Relaxed structures: IrCu6Al

In IrCu6Al, one Al atom in 4 was replaced by Cd or Sn. All runs used one cell of 32 atoms, in which the atoms and the lattice relaxed.

Cd substituting for Al in IrCu6Al (R-3m), 1 in 4, relaxed in LDA (VASP):
{"group": "R-3m", "cell": {"a": 8.123, "c": 20.024}, "sites": [["Al", "9e", 0, 0.5, 0], ["Cd", "3a", 0, 0, 0], ["Cu", "6c", 0, 0, 0.126], ["Cu", "6c", 0, 0, 0.2473], ["Cu", "6c", 0, 0, 0.3733], ["Cu", "18h", 0.0001, 0.5, 0.1217], ["Cu", "18h", 0.0006, 0.5003, 0.2472], ["Cu", "18h", 0.0115, 0.5058, 0.3744], ["Ir", "3b", 0, 0, 0.5], ["Ir", "9d", 0, 0.5, 0.5]]}

Sn substituting for Al in IrCu6Al (R-3m), 1 in 4, relaxed in LDA (VASP):
{"group": "R-3m", "cell": {"a": 8.125, "c": 20.111}, "sites": [["Al", "9e", 0, 0.5, 0], ["Cu", "6c", 0, 0, 0.1269], ["Cu", "6c", 0, 0, 0.2482], ["Cu", "6c", 0, 0, 0.3736], ["Cu", "18h", 0.0004, 0.5002, 0.8785], ["Cu", "18h", 0.0012, 0.5006, 0.2465], ["Cu", "18h", 0.0114, 0.5057, 0.3743], ["Ir", "3b", 0, 0, 0.5], ["Ir", "9d", 0, 0.5, 0.5], ["Sn", "3a", 0, 0, 0]]}
